Sn2Si3C5 (P3m1)

The starting structure is that of SiC (P3m1), with 2/5 of the Si replaced by Sn in one ordered arrangement.

How was it computed?
We optimised the atoms and lattice with plane-wave PBE in GPAW, keeping the symmetry. We then ran the hybrid HSE03 (VASP) and r2SCAN (VASP) on the result. For comparison we relaxed it with the machine-learned potential SevenNet-0.

Computing times, on virtual CPUs of a shared server
Method | k-points | One run
PBE (GPAW) | 12×12×3 | 3.1 min on 2 CPUs
r2SCAN (VASP) | 12×12×3 | not given
HSE03 (VASP) | 7×7×2 | not given
SevenNet-0 | n/a | under 1 s on 1 CPU
One run is the wall time to compute the 10-atom cell from scratch, at fixed geometry with those k-points, plus any analysis of its bands, orbitals and charges, which differs between methods.

The HSE03 k-mesh misses a band edge, which was reached by a step of 0.15 eV along the PBE bands. The formation energy's elemental references include diamond-cubic C.

What does the calculation predict?
Property | Method and value
Band gap (eV) | PBE gives 0.77, HSE03 gives 1.33, r2SCAN gives 1.04
Formation energy (eV/atom) | PBE gives 0.321, SevenNet-0 gives 0.298
Volume per atom (Å³) | PBE gives 12.80, SevenNet-0 gives 12.83
Bulk modulus (GPa) | SevenNet-0 gives 182
Harmonic-mean electron mass (m_e) | PBE gives 0.366, r2SCAN gives 0.362
Harmonic-mean hole mass (m_e) | PBE gives 0.51, r2SCAN gives 0.51

In PBE the gap is indirect; the valence edge is mainly C p.

What is known of its stability?
At 0 K, SevenNet-0 finds no imaginary vibration in a supercell of 40 atoms. In PBE it is unstable against its elements.

Where are the atoms?
The crystal is trigonal (P3m1). Its primitive cell in POSCAR format:
Sn2Si3C5
1.0
3.2969 0 0
-1.6484 2.8552 0
0 0 13.5956
C Si Sn
5 3 2
Direct
0 0 0.9242
0.6667 0.3333 0.3745
0.3333 0.6667 0.1471
0 0 0.5568
0.3333 0.6667 0.7422
0 0 0.4169
0 0 0.7867
0.3333 0.6667 0.6019
0.3333 0.6667 0.9884
0.6667 0.3333 0.2113

Si has 4 C at 1.87 to 2.00 Å; Sn has 4 C at 2.09 to 2.22 Å.